Relaxed structures: YScIn2N4

Biaxial strain was applied to YScIn2N4 in the (001) plane. Positive strain is tensile. Indices refer to the conventional cell of the ordered crystal (C2/m). The atoms and the rest of the lattice relaxed, so that the only stress is the imposed one.

YScIn2N4 (C2/m), relaxed in r2SCAN+rVV10:
{"group": "C2/m", "cell": {"a": 10.735, "b": 3.329, "c": 5.785, "beta": 100.22}, "sites": [["In", "4i", 0.2484, 0.5, 0.7453], ["N", "4i", 0.1206, 0.5, 0.3826], ["N", "4i", 0.1253, 0, 0.864], ["Sc", "2c", 0, 0, 0.5], ["Y", "2b", 0, 0.5, 0]]}

YScIn2N4 (C2/m), -2.4% biaxial strain in the (001) plane, relaxed in r2SCAN:
{"group": "C2/m", "cell": {"a": 10.507, "b": 3.256, "c": 5.896, "beta": 99.03}, "sites": [["In", "4i", 0.2481, 0.5, 0.7425], ["N", "4i", 0.1204, 0.5, 0.3792], ["N", "4i", 0.1251, 0, 0.8591], ["Sc", "2c", 0, 0, 0.5], ["Y", "2b", 0, 0.5, 0]]}

YScIn2N4 (C2/m), -2.4% biaxial strain in the (001) plane, relaxed in PBEsol:
{"group": "C2/m", "cell": {"a": 10.425, "b": 3.246, "c": 5.877, "beta": 99.13}, "sites": [["In", "4i", 0.2483, 0.5, 0.7428], ["N", "4i", 0.1194, 0.5, 0.379], ["N", "4i", 0.1243, 0, 0.8588], ["Sc", "2c", 0, 0, 0.5], ["Y", "2b", 0, 0.5, 0]]}

YScIn2N4 (C2/m), -2.4% biaxial strain in the (001) plane, relaxed in r2SCAN+rVV10:
{"group": "C2/m", "cell": {"a": 10.476, "b": 3.248, "c": 5.88, "beta": 99.15}, "sites": [["In", "4i", 0.2484, 0.5, 0.7429], ["N", "4i", 0.1203, 0.5, 0.3795], ["N", "4i", 0.1252, 0, 0.8595], ["Sc", "2c", 0, 0, 0.5], ["Y", "2b", 0, 0.5, 0]]}

YScIn2N4 (C2/m), -1.2% biaxial strain in the (001) plane, relaxed in r2SCAN:
{"group": "C2/m", "cell": {"a": 10.636, "b": 3.296, "c": 5.845, "beta": 99.55}, "sites": [["In", "4i", 0.2482, 0.5, 0.7438], ["N", "4i", 0.1205, 0.5, 0.3807], ["N", "4i", 0.1252, 0, 0.8614], ["Sc", "2c", 0, 0, 0.5], ["Y", "2b", 0, 0.5, 0]]}

YScIn2N4 (C2/m), -1.2% biaxial strain in the (001) plane, relaxed in PBEsol:
{"group": "C2/m", "cell": {"a": 10.553, "b": 3.286, "c": 5.827, "beta": 99.61}, "sites": [["In", "4i", 0.2484, 0.5, 0.744], ["N", "4i", 0.1196, 0.5, 0.3805], ["N", "4i", 0.1243, 0, 0.8611], ["Sc", "2c", 0, 0, 0.5], ["Y", "2b", 0, 0.5, 0]]}

YScIn2N4 (C2/m), -1.2% biaxial strain in the (001) plane, relaxed in r2SCAN+rVV10:
{"group": "C2/m", "cell": {"a": 10.605, "b": 3.288, "c": 5.83, "beta": 99.62}, "sites": [["In", "4i", 0.2484, 0.5, 0.7441], ["N", "4i", 0.1205, 0.5, 0.3809], ["N", "4i", 0.1253, 0, 0.8617], ["Sc", "2c", 0, 0, 0.5], ["Y", "2b", 0, 0.5, 0]]}

YScIn2N4 (C2/m), +1.2% biaxial strain in the (001) plane, relaxed in r2SCAN:
{"group": "C2/m", "cell": {"a": 10.895, "b": 3.377, "c": 5.757, "beta": 100.98}, "sites": [["In", "4i", 0.2481, 0.5, 0.7463], ["N", "4i", 0.1206, 0.5, 0.3846], ["N", "4i", 0.1251, 0, 0.8666], ["Sc", "2c", 0, 0, 0.5], ["Y", "2b", 0, 0.5, 0]]}

YScIn2N4 (C2/m), +1.2% biaxial strain in the (001) plane, relaxed in PBEsol:
{"group": "C2/m", "cell": {"a": 10.81, "b": 3.366, "c": 5.738, "beta": 101.01}, "sites": [["In", "4i", 0.2484, 0.5, 0.7464], ["N", "4i", 0.1198, 0.5, 0.3845], ["N", "4i", 0.1242, 0, 0.8662], ["Sc", "2c", 0, 0, 0.5], ["Y", "2b", 0, 0.5, 0]]}

YScIn2N4 (C2/m), +1.2% biaxial strain in the (001) plane, relaxed in r2SCAN+rVV10:
{"group": "C2/m", "cell": {"a": 10.863, "b": 3.368, "c": 5.744, "beta": 100.93}, "sites": [["In", "4i", 0.2484, 0.5, 0.7464], ["N", "4i", 0.1207, 0.5, 0.3846], ["N", "4i", 0.1252, 0, 0.8665], ["Sc", "2c", 0, 0, 0.5], ["Y", "2b", 0, 0.5, 0]]}

YScIn2N4 (C2/m), +2.4% biaxial strain in the (001) plane, relaxed in r2SCAN:
{"group": "C2/m", "cell": {"a": 11.025, "b": 3.417, "c": 5.721, "beta": 101.88}, "sites": [["In", "4i", 0.248, 0.5, 0.7475], ["N", "4i", 0.1205, 0.5, 0.387], ["N", "4i", 0.1249, 0, 0.8695], ["Sc", "2c", 0, 0, 0.5], ["Y", "2b", 0, 0.5, 0]]}

YScIn2N4 (C2/m), +2.4% biaxial strain in the (001) plane, relaxed in PBEsol:
{"group": "C2/m", "cell": {"a": 10.938, "b": 3.406, "c": 5.702, "beta": 101.92}, "sites": [["In", "4i", 0.2483, 0.5, 0.7476], ["N", "4i", 0.1196, 0.5, 0.387], ["N", "4i", 0.1239, 0, 0.8691], ["Sc", "2c", 0, 0, 0.5], ["Y", "2b", 0, 0.5, 0]]}

YScIn2N4 (C2/m), +2.4% biaxial strain in the (001) plane, relaxed in r2SCAN+rVV10:
{"group": "C2/m", "cell": {"a": 10.992, "b": 3.408, "c": 5.709, "beta": 101.76}, "sites": [["In", "4i", 0.2483, 0.5, 0.7475], ["N", "4i", 0.1206, 0.5, 0.3868], ["N", "4i", 0.1249, 0, 0.8692], ["Sc", "2c", 0, 0, 0.5], ["Y", "2b", 0, 0.5, 0]]}

YScIn2N4 (C2/m), +2.4% biaxial strain in the (001) plane, other dimensions held, relaxed in r2SCAN:
{"group": "C2/m", "cell": {"a": 11.024, "b": 3.417, "c": 5.803, "beta": 100.46}, "sites": [["In", "4i", 0.2474, 0.5, 0.7455], ["N", "4i", 0.1206, 0.5, 0.3841], ["N", "4i", 0.1247, 0, 0.8658], ["Sc", "2c", 0, 0, 0.5], ["Y", "2b", 0, 0.5, 0]]}

YScIn2N4 (C2/m), +2.4% biaxial strain in the (001) plane, other dimensions held, relaxed in PBEsol:
{"group": "C2/m", "cell": {"a": 10.938, "b": 3.406, "c": 5.785, "beta": 100.49}, "sites": [["In", "4i", 0.2477, 0.5, 0.7457], ["N", "4i", 0.1197, 0.5, 0.3839], ["N", "4i", 0.1238, 0, 0.8654], ["Sc", "2c", 0, 0, 0.5], ["Y", "2b", 0, 0.5, 0]]}

YScIn2N4 (C2/m), +2.4% biaxial strain in the (001) plane, other dimensions held, relaxed in r2SCAN+rVV10:
{"group": "C2/m", "cell": {"a": 10.991, "b": 3.408, "c": 5.79, "beta": 100.44}, "sites": [["In", "4i", 0.2477, 0.5, 0.7457], ["N", "4i", 0.1206, 0.5, 0.384], ["N", "4i", 0.1248, 0, 0.8658], ["Sc", "2c", 0, 0, 0.5], ["Y", "2b", 0, 0.5, 0]]}
